Pb2MgMoO6 (I4/m)

This crystal was built from Sr2MgMoO6 (I4/m) by replacing Sr by Pb.

PBE: plane-wave DFT (VASP), gave the structure
HSE06@PBE: hybrid DFT (GPAW), at the PBE geometry
PET-OMat-S: machine-learned potential, relaxed for itself
LDA: plane-wave DFT (GPAW), at the PBE geometry

Computing times, on virtual CPUs of a shared server
Method | k-points | One run
PBE (VASP) | 6×6×6 | not given
LDA (GPAW) | 6×6×6 | 4.2 min on 2 CPUs
TPSS (VASP) | 6×6×6 | not given
HSE06@PBE (GPAW) | 3×3×3 | 2.3 min on 4 CPUs
PET-OMat-S | n/a | under 1 s on 1 CPU
One run is the wall time to compute the 10-atom cell from scratch, at fixed geometry with those k-points, plus any analysis of its bands, orbitals and charges, which differs between methods.

A machine-learned potential finds that this structure, once disturbed, distorts and gains at least 5 meV per atom. The HSE06@PBE k-mesh misses a band edge, which was reached by a step of 0.21 eV along the PBE bands. Spin-orbit coupling is left out of the properties listed below, though the crystal holds Pb.

The crystal is tetragonal (I4/m). Its primitive cell in extended XYZ format, in Å:
10
Lattice="-2.823 2.823 4.0564 2.823 -2.823 4.0564 2.823 2.823 -4.0564" pbc="T T T"
O 0 0 6.169
O 0 0 1.944
O 1.244 1.7 4.056
O 1.579 1.123 0
O 1.123 4.067 0
O 1.7 -1.244 4.056
Mg 0 0 4.056
Pb 0 2.823 2.028
Pb 2.823 0 2.028
Mo 0 0 0

Property | Method and value
Band gap (eV) | PBE gives 1.52, HSE06@PBE gives 3.03, LDA gives 1.43
Formation energy (eV/atom) | PBE gives −1.829
Volume per atom (Å³) | PBE gives 12.93, PET-OMat-S gives 12.98
Harmonic-mean electron mass (m_e) | LDA gives 0.974
Long-wavelength refractive index | PBE gives 2.67
Highest TO phonon at Γ (cm⁻¹) | PBE gives 753, PET-OMat-S gives 747

In PBE the gap is indirect; the valence edge is mainly O p and Pb s; the conduction edge is mainly Mo d.

At 0 K, PBE finds it unstable, with imaginary vibration at the zone centre (down to 65i cm⁻¹).